Relaxed structures: KIn3

Films of KIn3 with (110) faces were cut to different thicknesses. Each has the bulk's composition, and bare surfaces. The in-plane lattice was held at the bulk's, and all atoms relaxed.

KIn3 (Fm-3m), relaxed in PBEsol (GPAW):
{"group": "Fm-3m", "cell": {"a": 7.581}, "sites": [["In", "4b", 0, 0, 0.5], ["In", "8c", 0.25, 0.25, 0.25], ["K", "4a", 0, 0, 0]]}

The (110) surface of KIn3 (Fm-3m), 5.4 Å film, relaxed in PBEsol (GPAW):
8
Lattice="5.3609 0 0 0 7.5814 0 0 0 15.6805" pbc="T T F"
K 2.68 3.791 5.509
In 0 1.494 6.575
In 0 6.087 6.575
In 2.68 0 7.213
In 0 3.791 8.467
In 2.68 2.297 9.105
In 2.68 5.285 9.105
K 0 0 10.171

The (110) surface of KIn3 (Fm-3m), 8.0 Å film, relaxed in PBEsol (GPAW):
12
Lattice="5.3609 0 0 0 7.5814 0 0 0 18.361" pbc="T T F"
K 2.68 3.791 5.607
In 0 1.698 6.403
In 0 5.884 6.403
In 2.68 0 6.962
K 0 0 9.18
In 2.68 2.198 9.18
In 0 3.791 9.18
In 2.68 5.384 9.18
In 2.68 0 11.399
In 0 1.698 11.958
In 0 5.884 11.958
K 2.68 3.791 12.754

The (110) surface of KIn3 (Fm-3m), 10.7 Å film, relaxed in PBEsol (GPAW):
16
Lattice="5.3609 0 0 0 7.5814 0 0 0 21.0415" pbc="T T F"
K 2.68 3.791 4.771
In 0 1.511 5.897
In 0 6.07 5.897
In 2.68 0 6.353
In 0 3.791 7.844
In 2.68 2.242 8.302
In 2.68 5.34 8.302
K 0 0 9.512
K 2.68 3.791 11.529
In 0 1.549 12.739
In 0 6.032 12.739
In 2.68 0 13.198
In 0 3.791 14.689
In 2.68 2.28 15.144
In 2.68 5.302 15.144
K 0 0 16.27
